Relaxed structures: AgInO2

In AgInO2, a fraction x of the In atoms was replaced by Ga. Every composition used one cell of 12 atoms with 3 of these sites, and the atoms and the lattice relaxed.

AgInO2 (R-3m), relaxed in OFR2 (VASP):
{"group": "R-3m", "cell": {"a": 3.285, "c": 18.858}, "sites": [["Ag", "3a", 0, 0, 0], ["In", "3b", 0, 0, 0.5], ["O", "6c", 0, 0, 0.1096]]}

AgInO2 (started in R-3m), relaxed in LDA (SIESTA):
{"group": "C2/m", "cell": {"a": 5.628, "b": 3.25, "c": 6.511, "beta": 106.75}, "sites": [["Ag", "2a", 0, 0, 0], ["In", "2d", 0, 0.5, 0.5], ["O", "4i", 0.1093, 0, 0.3279]]}

Ag3In2GaO6 (C2/m), relaxed in OFR2 (VASP):
{"group": "C2/m", "cell": {"a": 5.51, "b": 9.552, "c": 6.515, "beta": 106.47}, "sites": [["Ag", "2a", 0, 0, 0], ["Ag", "4g", 0, 0.3421, 0], ["Ga", "2d", 0, 0.5, 0.5], ["In", "4h", 0, 0.1666, 0.5], ["O", "4i", 0.1329, 0, 0.3313], ["O", "8j", 0.0986, 0.3446, 0.3316]]}

Ag3In2GaO6 (C2/m), relaxed in r2SCAN+D4 (our DFT code):
{"group": "C2/m", "cell": {"a": 5.489, "b": 9.513, "c": 6.526, "beta": 106.33}, "sites": [["Ag", "2a", 0, 0, 0], ["Ag", "4g", 0, 0.341, 0], ["Ga", "2d", 0, 0.5, 0.5], ["In", "4h", 0, 0.1666, 0.5], ["O", "4i", 0.1333, 0, 0.3322], ["O", "8j", 0.0991, 0.3446, 0.3324]]}

Ag3In2GaO6 (C2/m), relaxed in LDA (SIESTA):
{"group": "C2/m", "cell": {"a": 5.453, "b": 9.455, "c": 6.455, "beta": 106.39}, "sites": [["Ag", "2a", 0, 0, 0], ["Ag", "4g", 0, 0.3412, 0], ["Ga", "2d", 0, 0.5, 0.5], ["In", "4h", 0, 0.1666, 0.5], ["O", "4i", 0.133, 0, 0.3306], ["O", "8j", 0.0985, 0.3446, 0.3308]]}

Ag3InGa2O6 (C2/m), relaxed in OFR2 (VASP):
{"group": "C2/m", "cell": {"a": 5.335, "b": 9.242, "c": 6.468, "beta": 105.99}, "sites": [["Ag", "2a", 0, 0, 0], ["Ag", "4g", 0, 0.3273, 0], ["Ga", "4h", 0, 0.1666, 0.5], ["In", "2d", 0, 0.5, 0.5], ["O", "4i", 0.0875, 0, 0.3339], ["O", "8j", 0.1231, 0.3218, 0.3342]]}

Ag3InGa2O6 (C2/m), relaxed in r2SCAN+D4 (our DFT code):
{"group": "C2/m", "cell": {"a": 5.312, "b": 9.204, "c": 6.477, "beta": 105.86}, "sites": [["Ag", "2a", 0, 0, 0], ["Ag", "4g", 0, 0.3281, 0], ["Ga", "4h", 0, 0.1666, 0.5], ["In", "2d", 0, 0.5, 0.5], ["O", "4i", 0.0881, 0, 0.3348], ["O", "8j", 0.1235, 0.3219, 0.3351]]}

Ag3InGa2O6 (C2/m), relaxed in LDA (SIESTA):
{"group": "C2/m", "cell": {"a": 5.284, "b": 9.157, "c": 6.406, "beta": 105.93}, "sites": [["Ag", "2a", 0, 0, 0], ["Ag", "4g", 0, 0.3281, 0], ["Ga", "4h", 0, 0.1666, 0.5], ["In", "2d", 0, 0.5, 0.5], ["O", "4i", 0.0872, 0, 0.3332], ["O", "8j", 0.1232, 0.3217, 0.3335]]}

AgGaO2 (started in R-3m), relaxed in OFR2 (VASP):
{"group": "C2/m", "cell": {"a": 5.17, "b": 2.984, "c": 6.419, "beta": 105.5}, "sites": [["Ag", "2a", 0, 0, 0], ["Ga", "2d", 0, 0.5, 0.5], ["O", "4i", 0.1127, 0, 0.3373]]}

AgGaO2 (R-3m), relaxed in LDA (SIESTA):
{"group": "R-3m", "cell": {"a": 2.96, "c": 18.378}, "sites": [["Ag", "3a", 0, 0, 0], ["Ga", "3b", 0, 0, 0.5], ["O", "6c", 0, 0, 0.1122]]}
